Relaxed structures: SiGe

In SiGe, every Ge atom was replaced by C or Sn. Each began in the structure of SiGe, and the atoms and the lattice relaxed within its symmetry.

SiGe (Cm), relaxed in r2SCAN:
{"group": "Cm", "cell": {"a": 13.012, "b": 3.924, "c": 5.55, "beta": 115.22}, "sites": [["Ge", "2a", 0.167, 0.5, 0.1597], ["Ge", "2a", 0.1691, 0, 0.4226], ["Ge", "2a", 0.497, 0.5, 0.5007], ["Si", "2a", 0.3339, 0.5, 0.0773], ["Si", "2a", 0.3358, 0, 0.8392], ["Si", "2a", 0.4973, 0, 0.7505]]}

SiC (Cm), relaxed in r2SCAN:
{"group": "Cm", "cell": {"a": 10.855, "b": 2.832, "c": 4.513, "beta": 114.24}, "sites": [["C", "2a", 0.0275, 0, 0.5654], ["C", "2a", 0.143, 0, 0.9087], ["C", "2a", 0.154, 0.5, 0.1156], ["Si", "2a", 0.0256, 0.5, 0.3031], ["Si", "2a", 0.315, 0, 0.8754], ["Si", "2a", 0.3349, 0.5, 0.4818]]}

SiSn (Cm), relaxed in r2SCAN:
{"group": "Cm", "cell": {"a": 14.038, "b": 4.21, "c": 6.021, "beta": 114.95}, "sites": [["Si", "2a", 0.3365, 0.5, 0.0579], ["Si", "2a", 0.3439, 0, 0.8571], ["Si", "2a", 0.4879, 0, 0.754], ["Sn", "2a", 0.1679, 0.5, 0.1369], ["Sn", "2a", 0.1767, 0, 0.4438], ["Sn", "2a", 0.4871, 0.5, 0.5003]]}
